Ru2PtGa4 (I4/mmm)

The starting structure is a calculated one from the Alexandria database (agm006058274).

Structure relaxed by r2SCAN in our DFT code. Relaxed separately: the hybrid HSE06 (our DFT code), PBEsol (our DFT code) and the hybrid HISS+SOC (our DFT code).

Computing times, on virtual CPUs of a shared AMD EPYC server
Method | k-points | One run
r2SCAN (our DFT code) | 10×10×10 | 57 s on 1 CPU
r2SCAN (VASP) | 10×10×10 | not given
PBEsol (our DFT code) | 10×10×10 | 48 s on 1 CPU
r2SCAN+SOC (our DFT code) | 10×10×10 | 92 s on 2 CPUs
HSE06 (our DFT code) | 8×8×8 | 38 s on 8 CPUs
HISS+SOC (our DFT code) | 8×8×8 | 2.3 min on 16 CPUs
PBEsol+DMFT (w2dynamics) | 10×10×10 | not given
One run is the wall time to compute the 7-atom cell from scratch, at fixed geometry with those k-points, plus any analysis of its bands, orbitals and charges, which differs between methods. DMFT's k-points and times are for primitive cells, which can have fewer atoms, and one run covers its bands and all the iterations of its loop.

HSE06 tends to make a metal's bands too wide and its moments too large, so a GGA is often nearer to measurement. HISS+SOC tends to make a metal's bands too wide and its moments too large, so a GGA is often nearer to measurement. HISS is a doubly range-separated hybrid on PBE, with exact exchange only at middle range. The density of states is a broadened average over interpolated bands, and can be 20% or more from the value at the Fermi level itself.

Formation energy (eV/atom): r2SCAN gives −0.412, HSE06 gives −0.536, PBEsol gives −0.380
Volume per atom (Å³): r2SCAN gives 15.21, HSE06 gives 15.15, PBEsol gives 15.09, HISS+SOC gives 14.91
Bulk modulus (GPa): HSE06 gives 183, PBEsol gives 179
Density of states at E_F (states/eV per atom): r2SCAN gives 0.40, HSE06 gives 0.28, PBEsol gives 0.45, HISS+SOC gives 0.22
Shear modulus (GPa): HSE06 gives 83, PBEsol gives 71
Debye temperature from elasticity (K): HSE06 gives 377, PBEsol gives 348
Highest phonon at Γ (cm⁻¹): HSE06 gives 269, PBEsol gives 271

It has no band gap in r2SCAN. It has none in HSE06 or HISS+SOC either. Dynamical mean-field theory (PBEsol+DMFT in w2dynamics; U = 4.7 eV and J = 0.62 eV on Ru d) describes the paramagnet at 600 K. Such results depend on U and J. The paramagnet is a Fermi liquid. It has a mass enhancement of 1.1 and no large unscreened d moment.

At 0 K, PBEsol finds no imaginary vibration at the zone centre, though the machine-learned potential PET-OMat-S finds a vibration that is very soft or unstable.

data_Ru2PtGa4
_symmetry_space_group_name_H-M 'I4/mmm'
_symmetry_Int_Tables_number 139
_cell_length_a 5.943
_cell_length_b 5.943
_cell_length_c 6.029
_cell_angle_alpha 90
_cell_angle_beta 90
_cell_angle_gamma 90
loop_
_atom_site_label
_atom_site_fract_x
_atom_site_fract_y
_atom_site_fract_z
Ga1 0.25 0.25 0.25
Ru1 0 0.5 0
Pt1 0 0 0